Relaxed structures: NaGaBr4

In NaGaBr4, a fraction x of the Na atoms was replaced by Ag. Every composition used one cell of 12 atoms with 2 of these sites, and the atoms and the lattice relaxed.

NaGaBr4 (Cmcm), unstable to distortion according to a learned potential, relaxed in PBE+D3(BJ) (VASP):
{"group": "Cmcm", "cell": {"a": 10.243, "b": 7.467, "c": 10.301}, "sites": [["Br", "8f", 0, 0.2798, 0.5679], ["Br", "8g", 0.1852, 0.0997, 0.25], ["Ga", "4c", 0, 0.0866, 0.75], ["Na", "4c", 0, 0.4104, 0.25]]}
